Monoclinic In2Al4Ga2As5N3 from first principles

This crystal was derived from InGa3N4 (Pmn21; itself made from GaN by substitution) by replacing 62.5% of the N by P in an ordered pattern, then replacing P by As, then replacing 66.7% of the Ga by Al in an ordered pattern.

Our DFT code relaxed the cell in r2SCAN, with our DFT code's soft PAW datasets, plane waves to 500 eV, Gaussian smearing of 0.1 eV. A copy was also relaxed with PBEsol (our DFT code) and the machine-learned potential PET-MAD-S 1.6.

Computing times, on virtual CPUs of a shared Intel Xeon (Granite Rapids) server
Method | k-points | One run
r2SCAN (our DFT code) | 5×8×2 | 3.4 min on 2 CPUs
r2SCAN (VASP) | 5×8×2 | not given
PBEsol (our DFT code) | 5×8×2 | 3.7 min on 1 CPU
r2SCAN+D4 (our DFT code) | 5×8×2 | 2.4 min on 1 CPU
PET-MAD-S 1.6 | n/a | under 1 s on 1 CPU
One run is the wall time to compute the 16-atom cell from scratch, at fixed geometry with those k-points, plus any analysis of its bands, orbitals and charges, which differs between methods.

The density of states is a broadened average over interpolated bands, and can be 20% or more from the value at the Fermi level itself.

Formation energy (eV/atom): r2SCAN gives −0.417, PBEsol gives −0.296, PET-MAD-S 1.6 gives −0.411
Volume per atom (Å³): r2SCAN gives 18.66, PBEsol gives 18.52, PET-MAD-S 1.6 gives 18.66
Bulk modulus (GPa): PET-MAD-S 1.6 gives 90
Density of states within 0.4 eV of E_F (states/eV per atom): r2SCAN gives 0.05, PBEsol gives 0.09

It has no band gap in r2SCAN.

At 0 K, PET-MAD-S 1.6 finds no imaginary vibration in a supercell of 64 atoms. Its r2SCAN energy of mixing from In2Ga6As5N3 and In2Al6As5N3 in the Pm structure is +31 meV/atom.

The crystal is monoclinic (Pm). Its primitive cell in POSCAR format:
In2Al4Ga2As5N3
1.0
-0.0149 0 -6.248
0 3.7106 0
12.8792 0 0.0053
As N Al Ga In
5 3 4 2 2
Direct
0.6454 0.5 0.4758
0.152 0 0.5287
0.6349 0 0.1884
0.1292 0 0.0448
0.135 0.5 0.8047
0.1008 0.5 0.2922
0.6296 0.5 0.9442
0.6044 0 0.7233
0.0217 0.5 0.4317
0.5236 0 0.5803
0.9375 0.5 0.9647
0.5293 0 0.0043
0.0202 0 0.2257
0.5299 0.5 0.7948
0.4514 0.5 0.2949
0.9552 0 0.7017